Crystal record: HfNbRe2 (C2/m)

HfNbRe2 was modelled from TiNbW2 (C2/m; itself made from W by substitution) by replacing W by Re, then replacing Ti by Ta, then replacing Ta by Hf.

How was it computed?
r2SCAN: meta-GGA DFT (VASP), gave the structure
PBEsol: plane-wave DFT (VASP), relaxed for itself

Computing times, on virtual CPUs of a shared server
Method | k-points | One run
r2SCAN (VASP) | 8×8×14 | not given
r2SCAN (GPAW) | 8×8×14 | 3.2 min on 8 CPUs
PBEsol (VASP) | 8×8×14 | not given
SCAN (GPAW) | 8×8×14 | 4.4 min on 6 CPUs
One run is the wall time to compute the 4-atom cell from scratch, at fixed geometry with those k-points, plus any analysis of its bands, orbitals and charges, which differs between methods.

The density of states is a broadened average over interpolated bands, and can be 20% or more from the value at the Fermi level itself. The Fermi velocity is from interpolated bands, which at times puts it 10 to 20% too low.

What does the calculation predict?
Method | Formation energy (eV/atom) | Volume per atom (Å³) | Density of states at E_F (states/eV per atom) | Mean Fermi velocity (10⁵ m/s)
r2SCAN | −0.187 | 16.62 | 0.50 | 6.4
PBEsol | −0.144 | 16.30 | 0.53 | 6.1

It has no band gap in r2SCAN. The machine-learned potential SevenNet-0 has no result, as it relaxes the crystal to another structure.

Where are the atoms?
The crystal is monoclinic (C2/m). Its primitive cell in POSCAR format:
HfNbRe2
1.0
-0.9856 -4.4498 -2.6331
-0.9856 4.4498 -2.6331
2.8438 0 0.0168
Hf Nb Re
1 1 2
Direct
0 0 0
0.5 0.5 0
0 0.5 0.5
0.5 0 0.5